Relaxed structures: GeSi5

In GeSi5, every Ge atom was replaced by C or Sn. Each began in the structure of GeSi5, and the atoms and the lattice relaxed within its symmetry.

GeSi5 (P2/m), relaxed in r2SCAN (VASP):
{"group": "P2/m", "cell": {"a": 5.465, "b": 3.875, "c": 11.622, "beta": 90.01}, "sites": [["Ge", "2m", 0.1277, 0, 0.5864], ["Si", "2m", 0.1259, 0, 0.9178], ["Si", "2m", 0.1268, 0, 0.2459], ["Si", "2n", 0.3734, 0.5, 0.2479], ["Si", "2n", 0.3741, 0.5, 0.9172], ["Si", "2n", 0.3827, 0.5, 0.5848]]}

GeSi5 (P2/m), relaxed in LDA (GPAW):
{"group": "P2/m", "cell": {"a": 5.428, "b": 3.853, "c": 11.552, "beta": 90.03}, "sites": [["Ge", "2m", 0.1275, 0, 0.5863], ["Si", "2m", 0.1261, 0, 0.9179], ["Si", "2m", 0.127, 0, 0.2458], ["Si", "2n", 0.3734, 0.5, 0.2478], ["Si", "2n", 0.374, 0.5, 0.9173], ["Si", "2n", 0.3829, 0.5, 0.5848]]}

CSi5 (P2/m), relaxed in r2SCAN (VASP):
{"group": "P2/m", "cell": {"a": 5.071, "b": 3.567, "c": 10.971, "beta": 90.53}, "sites": [["C", "2m", 0.098, 0, 0.4428], ["Si", "2m", 0.1083, 0, 0.7094], ["Si", "2m", 0.1094, 0, 0.0966], ["Si", "2n", 0.3124, 0.5, 0.4332], ["Si", "2n", 0.3888, 0.5, 0.0898], ["Si", "2n", 0.3936, 0.5, 0.7263]]}

CSi5 (P2/m), relaxed in PBEsol (VASP):
{"group": "P2/m", "cell": {"a": 5.02, "b": 3.534, "c": 11.031, "beta": 90.83}, "sites": [["C", "2m", 0.0993, 0, 0.4453], ["Si", "2m", 0.1028, 0, 0.0981], ["Si", "2m", 0.1042, 0, 0.7068], ["Si", "2n", 0.305, 0.5, 0.436], ["Si", "2n", 0.394, 0.5, 0.0909], ["Si", "2n", 0.3982, 0.5, 0.7223]]}

CSi5 (P2/m), relaxed in LDA (GPAW):
{"group": "P2/m", "cell": {"a": 4.994, "b": 3.513, "c": 10.977, "beta": 90.8}, "sites": [["C", "2m", 0.0988, 0, 0.4454], ["Si", "2m", 0.1028, 0, 0.0981], ["Si", "2m", 0.104, 0, 0.7068], ["Si", "2n", 0.3054, 0.5, 0.4359], ["Si", "2n", 0.3938, 0.5, 0.0909], ["Si", "2n", 0.3983, 0.5, 0.7225]]}

SnSi5 (P2/m), relaxed in r2SCAN (VASP):
{"group": "P2/m", "cell": {"a": 5.612, "b": 3.973, "c": 11.939, "beta": 90.2}, "sites": [["Si", "2m", 0.128, 0, 0.9221], ["Si", "2m", 0.1351, 0, 0.2304], ["Si", "2n", 0.3694, 0.5, 0.2393], ["Si", "2n", 0.3701, 0.5, 0.9196], ["Si", "2n", 0.4114, 0.5, 0.59], ["Sn", "2m", 0.1329, 0, 0.5972]]}

SnSi5 (P2/m), relaxed in LDA (GPAW):
{"group": "P2/m", "cell": {"a": 5.551, "b": 3.937, "c": 11.865, "beta": 90.2}, "sites": [["Si", "2m", 0.1289, 0, 0.9224], ["Si", "2m", 0.1351, 0, 0.2302], ["Si", "2n", 0.3698, 0.5, 0.9198], ["Si", "2n", 0.37, 0.5, 0.239], ["Si", "2n", 0.4128, 0.5, 0.5899], ["Sn", "2m", 0.1304, 0, 0.5972]]}

SnSi5 (P2/m), held on the lattice of GeSi5, relaxed in r2SCAN (VASP):
{"group": "P2/m", "cell": {"a": 5.465, "b": 3.875, "c": 11.622, "beta": 90.01}, "sites": [["Si", "2m", 0.1303, 0, 0.9226], ["Si", "2m", 0.1365, 0, 0.2288], ["Si", "2n", 0.369, 0.5, 0.9201], ["Si", "2n", 0.3693, 0.5, 0.2384], ["Si", "2n", 0.4151, 0.5, 0.5905], ["Sn", "2m", 0.1304, 0, 0.5979]]}

SnSi5 (P2/m), held on the lattice of GeSi5, relaxed in PBEsol (VASP):
{"group": "P2/m", "cell": {"a": 5.458, "b": 3.873, "c": 11.615, "beta": 90.01}, "sites": [["Si", "2m", 0.1313, 0, 0.9229], ["Si", "2m", 0.1369, 0, 0.2283], ["Si", "2n", 0.3688, 0.5, 0.9202], ["Si", "2n", 0.3694, 0.5, 0.2381], ["Si", "2n", 0.4153, 0.5, 0.5905], ["Sn", "2m", 0.1298, 0, 0.5982]]}

SnSi5 (P2/m), held on the lattice of GeSi5, relaxed in LDA (GPAW):
{"group": "P2/m", "cell": {"a": 5.428, "b": 3.853, "c": 11.553, "beta": 90.03}, "sites": [["Si", "2m", 0.131, 0, 0.9227], ["Si", "2m", 0.1365, 0, 0.2289], ["Si", "2n", 0.3689, 0.5, 0.9202], ["Si", "2n", 0.3695, 0.5, 0.2384], ["Si", "2n", 0.4142, 0.5, 0.5904], ["Sn", "2m", 0.1297, 0, 0.5977]]}
